Relaxed structures: Sn5Ge8C

One point defect at a time was put into Sn5Ge8C: Ge vacancy (site 3 of 8); Ge vacancy (site 7 of 8); Ge-on-Sn antisite (site 1 of 5). The perfect cell has 42 atoms. Its lattice was held, and the atoms relaxed.

Sn5Ge8C (Cm), relaxed in r2SCAN:
{"group": "Cm", "cell": {"a": 7.178, "b": 4.144, "c": 23.891, "beta": 95.75}, "sites": [["C", "2a", 0.3921, 0, 0.1764], ["Ge", "2a", 0.0028, 0, 0.0075], ["Ge", "2a", 0.073, 0.5, 0.7182], ["Ge", "2a", 0.1032, 0, 0.3113], ["Ge", "2a", 0.1376, 0, 0.4135], ["Ge", "2a", 0.1802, 0.5, 0.0396], ["Ge", "2a", 0.2906, 0, 0.8711], ["Ge", "2a", 0.3553, 0.5, 0.566], ["Ge", "2a", 0.4681, 0.5, 0.9036], ["Sn", "2a", 0.0357, 0.5, 0.6073], ["Sn", "2a", 0.2174, 0.5, 0.1519], ["Sn", "2a", 0.2533, 0, 0.7594], ["Sn", "2a", 0.3181, 0.5, 0.4552], ["Sn", "2a", 0.4225, 0, 0.269]]}

Sn5Ge8C (Cm), relaxed in PBEsol:
{"group": "Cm", "cell": {"a": 7.155, "b": 4.131, "c": 23.892, "beta": 95.73}, "sites": [["C", "2a", 0.3919, 0, 0.1757], ["Ge", "2a", 0.0029, 0, 0.0079], ["Ge", "2a", 0.073, 0.5, 0.7184], ["Ge", "2a", 0.1031, 0, 0.3109], ["Ge", "2a", 0.1375, 0, 0.413], ["Ge", "2a", 0.1803, 0.5, 0.0399], ["Ge", "2a", 0.2907, 0, 0.8716], ["Ge", "2a", 0.3552, 0.5, 0.5659], ["Ge", "2a", 0.4682, 0.5, 0.9039], ["Sn", "2a", 0.0359, 0.5, 0.6077], ["Sn", "2a", 0.2174, 0.5, 0.152], ["Sn", "2a", 0.2535, 0, 0.7601], ["Sn", "2a", 0.3182, 0.5, 0.4553], ["Sn", "2a", 0.4221, 0, 0.2679]]}

A neutral Ge vacancy (site 3 of 8) in Sn5Ge8C (Cm), 42-atom cell, relaxed in r2SCAN:
41
Lattice="-6.2166 -3.5892 0 6.2166 -3.5892 0 2.0722 1.1964 23.7712" pbc="T T T"
Ge -2.075 -3.589 2.239
Ge 2.071 -3.592 2.239
Ge 0.001 0.001 2.235
Ge -4.146 -2.394 3.037
Ge -0.001 -2.393 3.023
Ge 4.144 -2.394 3.023
Sn -4.146 -2.394 5.717
Sn 0 -2.392 5.693
Sn 4.145 -2.393 5.693
Ge -0.01 -4.78 6.702
Ge -2.065 -1.192 6.702
Ge 2.072 -1.207 6.702
Sn 0.014 -4.795 9.359
Sn -2.087 -1.205 9.358
Sn 2.071 -1.179 9.359
Ge -2.071 -3.591 10.389
Ge 2.071 -3.587 10.389
Ge -0.004 -0.002 10.391
Sn 2.075 -4.021 13.064
Sn -2.445 -3.37 13.064
Sn 0.377 0.218 13.067
Ge 0.004 -2.392 13.832
Ge 4.147 -2.39 13.832
Ge -4.141 -2.391 15.78
Ge 0.002 -2.392 16.267
Ge 4.146 -2.391 16.267
Sn 0.107 -4.845 17.218
Sn -2.175 -1.256 17.217
Sn 2.074 -1.074 17.218
C 0.025 -4.801 19.437
C -2.1 -1.213 19.437
C 2.071 -1.167 19.437
Sn -2.081 -3.586 20.046
Sn 2.07 -3.599 20.046
Sn 0.005 0.003 20.046
Ge -2.069 -3.592 22.737
Ge 2.071 -3.585 22.737
Ge -0.003 -0.002 22.738
Ge -4.143 -2.392 23.517
Ge -0.002 -2.393 23.525
Ge 4.143 -2.395 23.525

A neutral Ge vacancy (site 3 of 8) in Sn5Ge8C (Cm), 42-atom cell, relaxed in PBEsol:
41
Lattice="-6.1962 -3.5774 0 6.1962 -3.5774 0 2.0654 1.1925 23.7731" pbc="T T T"
Ge -2.069 -3.577 2.232
Ge 2.064 -3.581 2.232
Ge 0.001 0.001 2.225
Ge -4.134 -2.387 3.03
Ge -0.002 -2.385 3.013
Ge 4.13 -2.387 3.013
Sn -4.133 -2.386 5.711
Sn 0 -2.383 5.682
Sn 4.133 -2.386 5.682
Ge -0.01 -4.762 6.716
Ge -2.057 -1.188 6.716
Ge 2.067 -1.205 6.716
Sn 0.017 -4.783 9.371
Sn -2.086 -1.204 9.37
Sn 2.063 -1.171 9.371
Ge -2.061 -3.583 10.432
Ge 2.063 -3.571 10.432
Ge -0.01 -0.006 10.435
Sn 2.069 -4.034 13.106
Sn -2.459 -3.346 13.106
Sn 0.403 0.233 13.11
Ge 0.005 -2.382 13.822
Ge 4.136 -2.382 13.822
Ge -4.127 -2.383 15.684
Ge 0.002 -2.383 16.26
Ge 4.133 -2.384 16.26
Sn 0.128 -4.841 17.223
Sn -2.189 -1.264 17.223
Sn 2.068 -1.046 17.223
C 0.027 -4.787 19.434
C -2.097 -1.211 19.435
C 2.064 -1.16 19.434
Sn -2.074 -3.575 20.035
Sn 2.064 -3.586 20.035
Sn 0.004 0.002 20.034
Ge -2.061 -3.582 22.728
Ge 2.064 -3.571 22.728
Ge -0.004 -0.002 22.728
Ge -4.129 -2.384 23.502
Ge -0.003 -2.384 23.516
Ge 4.13 -2.388 23.516

A neutral Ge vacancy (site 7 of 8) in Sn5Ge8C (Cm), 42-atom cell, relaxed in r2SCAN:
41
Lattice="-6.2166 -3.5892 0 6.2166 -3.5892 0 2.0722 1.1964 23.7712" pbc="T T T"
Ge -2.009 -3.631 2.493
Ge 2.067 -3.513 2.493
Ge -0.073 -0.042 2.492
Ge -0.005 -2.395 3.254
Ge 4.14 -2.396 3.254
Sn -4.149 -2.396 3.573
Sn -0.001 -2.393 5.928
Sn 4.143 -2.394 5.928
Ge 0.475 -5.06 6.547
Ge -2.551 -1.473 6.547
Ge 2.072 -0.648 6.547
Sn 0.024 -4.797 9.211
Sn -2.092 -1.208 9.211
Sn 2.074 -1.17 9.211
Ge -2.065 -3.59 10.274
Ge 2.075 -3.583 10.274
Ge -0.002 -0.001 10.275
Sn -2.055 -3.596 12.924
Sn 2.075 -3.571 12.924
Sn -0.01 -0.006 12.925
Ge -4.14 -2.39 13.928
Ge 0.003 -2.391 13.967
Ge 4.147 -2.391 13.967
Ge -4.14 -2.39 16.381
Ge 0.004 -2.39 16.409
Ge 4.149 -2.391 16.409
Sn 0.008 -4.786 17.439
Sn -2.073 -1.197 17.441
Sn 2.076 -1.189 17.439
C 0.003 -4.789 19.648
C 2.07 -1.192 19.648
C -2.077 -1.199 19.65
Sn -2.076 -3.592 20.273
Sn 2.068 -3.591 20.273
Sn 0.003 0.001 20.272
Ge -2.074 -3.596 22.971
Ge 2.065 -3.587 22.971
Ge 0.002 0.001 22.971
Ge -4.133 -2.386 23.762
Ge -0.016 -2.386 23.763
Ge 4.142 -2.41 23.763

A neutral Ge vacancy (site 7 of 8) in Sn5Ge8C (Cm), 42-atom cell, relaxed in PBEsol:
41
Lattice="-6.1962 -3.5774 0 6.1962 -3.5774 0 2.0654 1.1925 23.7731" pbc="T T T"
Ge -6.185 -3.571 0.006
Ge -2.082 -3.571 0.009
Ge 2.062 -3.595 0.009
Ge -2.02 -3.612 2.511
Ge 2.058 -3.521 2.511
Ge -0.059 -0.034 2.509
Ge -0.007 -2.388 3.272
Ge 4.125 -2.39 3.272
Sn -4.138 -2.389 3.658
Sn -0.002 -2.386 5.951
Sn 4.129 -2.386 5.951
Ge 0.541 -5.082 6.484
Ge -2.61 -1.507 6.485
Ge 2.066 -0.568 6.484
Sn 0.023 -4.778 9.144
Sn -2.078 -1.2 9.144
Sn 2.07 -1.169 9.144
Ge -2.058 -3.576 10.25
Ge 2.07 -3.572 10.25
Ge 0.002 0.001 10.252
Sn -2.045 -3.584 12.9
Sn 2.07 -3.556 12.9
Sn -0.009 -0.005 12.902
Ge -4.123 -2.38 13.929
Ge 0.004 -2.382 13.971
Ge 4.136 -2.383 13.971
Ge -4.126 -2.382 16.382
Ge 0.004 -2.381 16.414
Ge 4.136 -2.383 16.414
Sn 0.01 -4.771 17.474
Sn -2.068 -1.194 17.479
Sn 2.069 -1.184 17.474
C 0.001 -4.775 19.675
C -2.073 -1.197 19.679
C 2.062 -1.189 19.675
Sn -2.071 -3.582 20.287
Sn 2.059 -3.58 20.287
Sn 0.002 0.001 20.286
Ge -2.068 -3.586 22.985
Ge 2.056 -3.575 22.985
Ge 0.002 0.001 22.985

A neutral Ge-on-Sn antisite (site 1 of 5) in Sn5Ge8C (Cm), 42-atom cell, relaxed in r2SCAN:
42
Lattice="-6.2166 -3.5892 0 6.2166 -3.5892 0 2.0722 1.1964 23.7712" pbc="T T T"
Ge -2.08 -3.594 2.26
Ge 2.074 -3.577 2.258
Ge 0.011 -0.005 2.258
Ge 2.073 -5.975 3.038
Ge -0.003 -2.395 3.038
Ge 4.151 -2.396 3.038
Sn 2.072 -5.977 5.703
Sn -0.001 -2.393 5.703
Sn 4.149 -2.396 5.703
Ge -0.001 -4.784 6.693
Ge -2.071 -1.198 6.693
Ge 2.075 -1.195 6.682
Sn -0.005 -4.783 9.335
Sn -2.072 -1.202 9.335
Sn 2.077 -1.193 9.328
Ge -2.074 -3.59 10.343
Ge 2.072 -3.588 10.315
Ge 0.001 -0.001 10.315
Sn -2.074 -3.59 12.991
Sn 2.071 -3.589 12.952
Sn 0 -0.001 12.952
Ge 2.059 -5.975 13.969
Ge 0.01 -2.387 13.968
Ge 4.144 -2.408 13.969
Ge 2.041 -5.967 16.402
Ge 0.025 -2.379 16.401
Ge 4.141 -2.427 16.402
Sn -0.043 -4.764 17.421
Sn -2.075 -1.245 17.421
Sn 2.109 -1.175 17.421
C -0.142 -4.703 19.617
C -2.072 -1.361 19.617
C 2.214 -1.115 19.617
Ge -2.071 -3.588 20.162
Sn 2.072 -3.589 20.179
Sn 0.001 0 20.179
Ge -2.07 -3.588 22.689
Ge 2.074 -3.588 22.831
Ge 0.002 0.001 22.831
Ge -4.126 -2.401 23.551
Ge -0.014 -2.401 23.551
Ge 4.146 -2.373 23.551

A neutral Ge-on-Sn antisite (site 1 of 5) in Sn5Ge8C (Cm), 42-atom cell, relaxed in PBEsol:
42
Lattice="-6.1962 -3.5774 0 6.1962 -3.5774 0 2.0654 1.1925 23.7731" pbc="T T T"
Ge 2.066 -3.566 2.249
Ge 0.011 -0.005 2.249
Ge -2.074 -3.582 2.251
Ge 2.065 -5.954 3.025
Ge -0.004 -2.387 3.025
Ge 4.138 -2.389 3.025
Sn 2.065 -5.956 5.684
Sn -0.001 -2.386 5.684
Sn 4.136 -2.389 5.684
Ge -0.002 -4.768 6.691
Ge -2.064 -1.195 6.691
Ge 2.069 -1.19 6.677
Sn -0.007 -4.766 9.328
Sn -2.066 -1.201 9.328
Sn 2.072 -1.188 9.317
Ge 2.065 -3.575 10.317
Ge 0.002 -0.002 10.317
Ge -2.068 -3.579 10.354
Sn 2.065 -3.576 12.95
Sn 0 -0.001 12.95
Sn -2.067 -3.578 12.998
Ge 2.05 -5.953 13.981
Ge 0.013 -2.378 13.981
Ge 4.131 -2.402 13.981
Ge 2.03 -5.945 16.414
Ge 0.03 -2.368 16.414
Ge 4.129 -2.424 16.414
Sn -0.047 -4.746 17.45
Sn -2.068 -1.246 17.45
Sn 2.107 -1.168 17.45
C -0.158 -4.678 19.639
C -2.065 -1.375 19.639
C 2.223 -1.101 19.638
Ge -2.065 -3.577 20.159
Sn 2.065 -3.577 20.176
Sn 0 -0.001 20.176
Ge -2.064 -3.576 22.681
Ge 2.067 -3.576 22.829
Ge 0.002 0.001 22.829
Ge -4.111 -2.395 23.542
Ge -0.017 -2.395 23.543
Ge 4.133 -2.363 23.542
